Relaxed structures: LiCaP

In LiCaP, every Li atom was replaced by Na or K. Each began in the structure of LiCaP, and the atoms and the lattice relaxed within its symmetry.

LiCaP (P4/nmm), relaxed in PBEsol (VASP):
{"group": "P4/nmm", "origin": 2, "cell": {"a": 4.102, "c": 6.685}, "sites": [["Ca", "2c", 0.25, 0.25, 0.6681], ["Li", "2a", 0.25, 0.75, 0], ["P", "2c", 0.25, 0.25, 0.2315]]}

NaCaP (P4/nmm), relaxed in r2SCAN (VASP):
{"group": "P4/nmm", "origin": 2, "cell": {"a": 4.245, "c": 7.642}, "sites": [["Ca", "2c", 0.25, 0.25, 0.6426], ["Na", "2a", 0.25, 0.75, 0], ["P", "2c", 0.25, 0.25, 0.2638]]}

NaCaP (P4/nmm), relaxed in PBEsol (VASP):
{"group": "P4/nmm", "origin": 2, "cell": {"a": 4.204, "c": 7.641}, "sites": [["Ca", "2c", 0.25, 0.25, 0.6418], ["Na", "2a", 0.25, 0.75, 0], ["P", "2c", 0.25, 0.25, 0.2668]]}

KCaP (P4/nmm), unstable to distortion according to a learned potential, relaxed in r2SCAN (VASP):
{"group": "P4/nmm", "origin": 2, "cell": {"a": 4.39, "c": 8.412}, "sites": [["Ca", "2c", 0.25, 0.25, 0.6235], ["K", "2a", 0.25, 0.75, 0], ["P", "2c", 0.25, 0.25, 0.2854]]}

KCaP (P4/nmm), unstable to distortion according to a learned potential, relaxed in PBEsol (VASP):
{"group": "P4/nmm", "origin": 2, "cell": {"a": 4.352, "c": 8.326}, "sites": [["Ca", "2c", 0.25, 0.25, 0.6236], ["K", "2a", 0.25, 0.75, 0], ["P", "2c", 0.25, 0.25, 0.2852]]}
